Relaxed structures: Na3Cu5O4

Biaxial strain was applied to Na3Cu5O4 in the (001) plane. Positive strain is tensile. Indices refer to the conventional cell of the ordered crystal (Cm). The atoms and the rest of the lattice relaxed, so that the only stress is the imposed one.

Na3Cu5O4 (Cm), relaxed in PBE (SIESTA):
{"group": "Cm", "cell": {"a": 5.819, "b": 6.155, "c": 9.7, "beta": 94.83}, "sites": [["Cu", "2a", 0.1852, 0, 0.6479], ["Cu", "2a", 0.2253, 0, 0.1171], ["Cu", "2a", 0.2332, 0.5, 0.646], ["Cu", "4b", 0.4861, 0.2632, 0.8541], ["Na", "2a", 0.1933, 0.5, 0.0995], ["Na", "4b", 0.1776, 0.2461, 0.3876], ["O", "2a", 0.4264, 0, 0.271], ["O", "2a", 0.4406, 0.5, 0.506], ["O", "2a", 0.4756, 0, 0.7536], ["O", "2a", 0.4932, 0.5, 0.9756]]}

Na3Cu5O4 (Cm), -0.8% biaxial strain in the (001) plane, relaxed in PBEsol (Quantum ESPRESSO) (doubtful):
{"group": "Cm", "cell": {"a": 5.682, "b": 5.993, "c": 9.624, "beta": 95.17}, "sites": [["Cu", "2a", 0.2656, 0, 0.354], ["Cu", "2a", 0.2793, 0.5, 0.8816], ["Cu", "2a", 0.3129, 0.5, 0.352], ["Cu", "4b", 0.011, 0.2357, 0.1475], ["Na", "2a", 0.3091, 0, 0.9], ["Na", "4b", 0.3237, 0.2538, 0.6118], ["O", "2a", 0.0051, 0, 0.026], ["O", "2a", 0.0217, 0.5, 0.2471], ["O", "2a", 0.0592, 0, 0.4918], ["O", "2a", 0.0776, 0.5, 0.7289]]}

Na3Cu5O4 (Cm), -0.8% biaxial strain in the (001) plane, relaxed in PBE (SIESTA):
{"group": "Cm", "cell": {"a": 5.775, "b": 6.094, "c": 9.806, "beta": 94.85}, "sites": [["Cu", "2a", 0.1861, 0, 0.6468], ["Cu", "2a", 0.2235, 0, 0.1183], ["Cu", "2a", 0.2333, 0.5, 0.6448], ["Cu", "4b", 0.4869, 0.2637, 0.8543], ["Na", "2a", 0.1925, 0.5, 0.1002], ["Na", "4b", 0.1776, 0.2463, 0.3875], ["O", "2a", 0.4251, 0, 0.271], ["O", "2a", 0.4408, 0.5, 0.5057], ["O", "2a", 0.4765, 0, 0.753], ["O", "2a", 0.4931, 0.5, 0.9765]]}

Na3Cu5O4 (Cm), -1.6% biaxial strain in the (001) plane, relaxed in PBEsol (Quantum ESPRESSO) (doubtful):
{"group": "Cm", "cell": {"a": 5.636, "b": 5.945, "c": 9.719, "beta": 95.2}, "sites": [["Cu", "2a", 0.1881, 0, 0.6469], ["Cu", "2a", 0.219, 0, 0.1193], ["Cu", "2a", 0.2344, 0.5, 0.645], ["Cu", "4b", 0.4901, 0.2648, 0.8527], ["Na", "2a", 0.1902, 0.5, 0.1007], ["Na", "4b", 0.1761, 0.2464, 0.3881], ["O", "2a", 0.4211, 0, 0.271], ["O", "2a", 0.4409, 0.5, 0.5079], ["O", "2a", 0.4794, 0, 0.7527], ["O", "2a", 0.4946, 0.5, 0.9747]]}

Na3Cu5O4 (Cm), -1.6% biaxial strain in the (001) plane, relaxed in PBE (SIESTA):
{"group": "Cm", "cell": {"a": 5.728, "b": 6.044, "c": 9.904, "beta": 94.88}, "sites": [["Cu", "2a", 0.1872, 0, 0.6456], ["Cu", "2a", 0.2218, 0, 0.1195], ["Cu", "2a", 0.2332, 0.5, 0.6438], ["Cu", "4b", 0.4881, 0.2642, 0.8546], ["Na", "2a", 0.1916, 0.5, 0.1006], ["Na", "4b", 0.1774, 0.2465, 0.3874], ["O", "2a", 0.4238, 0, 0.2711], ["O", "2a", 0.4409, 0.5, 0.5054], ["O", "2a", 0.4775, 0, 0.7528], ["O", "2a", 0.493, 0.5, 0.9772]]}

Na3Cu5O4 (Cm), -2.4% biaxial strain in the (001) plane, relaxed in PBEsol (Quantum ESPRESSO) (doubtful):
{"group": "Cm", "cell": {"a": 5.59, "b": 5.897, "c": 9.806, "beta": 95.19}, "sites": [["Cu", "2a", 0.1892, 0, 0.6457], ["Cu", "2a", 0.2176, 0, 0.1201], ["Cu", "2a", 0.2342, 0.5, 0.6439], ["Cu", "4b", 0.4909, 0.265, 0.8533], ["Na", "2a", 0.1897, 0.5, 0.1014], ["Na", "4b", 0.1759, 0.2466, 0.3879], ["O", "2a", 0.42, 0, 0.2709], ["O", "2a", 0.4411, 0.5, 0.5074], ["O", "2a", 0.4802, 0, 0.7526], ["O", "2a", 0.4945, 0.5, 0.9755]]}

Na3Cu5O4 (Cm), -2.4% biaxial strain in the (001) plane, relaxed in PBE (SIESTA):
{"group": "Cm", "cell": {"a": 5.682, "b": 5.995, "c": 10.002, "beta": 94.9}, "sites": [["Cu", "2a", 0.267, 0, 0.3573], ["Cu", "2a", 0.2801, 0.5, 0.8795], ["Cu", "2a", 0.3111, 0.5, 0.3557], ["Cu", "4b", 0.011, 0.2356, 0.145], ["Na", "2a", 0.3093, 0, 0.8987], ["Na", "4b", 0.3228, 0.2533, 0.6128], ["O", "2a", 0.0072, 0, 0.0221], ["O", "2a", 0.0214, 0.5, 0.2474], ["O", "2a", 0.0588, 0, 0.4949], ["O", "2a", 0.0776, 0.5, 0.7289]]}

Na3Cu5O4 (Cm), -2.4% biaxial strain in the (001) plane, other dimensions held, relaxed in PBEsol (Quantum ESPRESSO) (doubtful):
{"group": "Cm", "cell": {"a": 5.59, "b": 5.897, "c": 9.525, "beta": 95.02}, "sites": [["Cu", "2a", 0.2654, 0, 0.3567], ["Cu", "2a", 0.2797, 0.5, 0.88], ["Cu", "2a", 0.3129, 0.5, 0.3542], ["Cu", "4b", 0.0129, 0.2356, 0.1462], ["Na", "2a", 0.3103, 0, 0.8964], ["Na", "4b", 0.3209, 0.2544, 0.6129], ["O", "2a", 0.0101, 0, 0.023], ["O", "2a", 0.0213, 0.5, 0.2477], ["O", "2a", 0.0585, 0, 0.4964], ["O", "2a", 0.0744, 0.5, 0.7272]]}

Na3Cu5O4 (Cm), -2.4% biaxial strain in the (001) plane, other dimensions held, relaxed in PBE (SIESTA):
{"group": "Cm", "cell": {"a": 5.682, "b": 5.995, "c": 9.709, "beta": 94.76}, "sites": [["Cu", "2a", 0.1861, 0, 0.6446], ["Cu", "2a", 0.2231, 0, 0.1196], ["Cu", "2a", 0.2335, 0.5, 0.6422], ["Cu", "4b", 0.4857, 0.2636, 0.8556], ["Na", "2a", 0.1913, 0.5, 0.1042], ["Na", "4b", 0.1801, 0.2458, 0.3864], ["O", "2a", 0.4277, 0, 0.2727], ["O", "2a", 0.4414, 0.5, 0.5013], ["O", "2a", 0.477, 0, 0.7522], ["O", "2a", 0.4883, 0.5, 0.9792]]}
